Relaxed structures: PdSi

The outermost plane of Si on both faces of a (001) film of PdSi was replaced by Al or Ge. The film has 16 atoms in its cell. They relaxed, at the in-plane lattice that an earlier step gave it.

A (001) film of PdSi, about 12 Å thick, relaxed in PBEsol:
16
Lattice="5.544 0 0 0 3.4509 0 0 0 24.2674" pbc="T T F"
Si 4.499 2.588 6.651
Pd 2.85 0.863 7.296
Pd 0.02 0.863 7.957
Si 1.762 2.588 8.582
Si 3.771 0.863 9.558
Pd 5.525 2.588 10.269
Pd 2.745 2.588 10.968
Si 0.988 0.863 11.68
Si 4.556 2.588 12.587
Pd 2.799 0.863 13.299
Pd 0.019 0.863 13.998
Si 1.773 2.588 14.709
Si 3.782 0.863 15.685
Pd 5.524 2.588 16.31
Pd 2.694 2.588 16.972
Si 1.045 0.863 17.617

A (001) film of PdSi, about 12 Å thick, with Al for the outermost Si, relaxed in PBEsol:
16
Lattice="5.544 0 0 0 3.4509 0 0 0 23.9654" pbc="T T F"
Al 4.516 2.588 6.494
Pd 2.824 0.863 7.108
Pd 0.072 0.863 7.839
Si 1.757 2.588 8.409
Si 3.771 0.863 9.371
Pd 5.525 2.588 10.128
Pd 2.756 2.588 10.808
Si 0.995 0.863 11.526
Si 4.549 2.588 12.439
Pd 2.788 0.863 13.157
Pd 0.019 0.863 13.838
Si 1.773 2.588 14.595
Si 3.787 0.863 15.556
Pd 5.472 2.588 16.126
Pd 2.72 2.588 16.857
Al 1.028 0.863 17.472

A (001) film of PdSi, about 12 Å thick, with Ge for the outermost Si, relaxed in PBEsol:
16
Lattice="5.544 0 0 0 3.4509 0 0 0 23.9654" pbc="T T F"
Ge 4.571 2.588 6.297
Pd 2.834 0.863 7.17
Pd 0.033 0.863 7.83
Si 1.745 2.588 8.41
Si 3.768 0.863 9.387
Pd 5.524 2.588 10.128
Pd 2.747 2.588 10.81
Si 0.997 0.863 11.526
Si 4.547 2.588 12.44
Pd 2.797 0.863 13.155
Pd 0.02 0.863 13.838
Si 1.776 2.588 14.579
Si 3.799 0.863 15.555
Pd 5.511 2.588 16.136
Pd 2.71 2.588 16.795
Ge 0.973 0.863 17.669
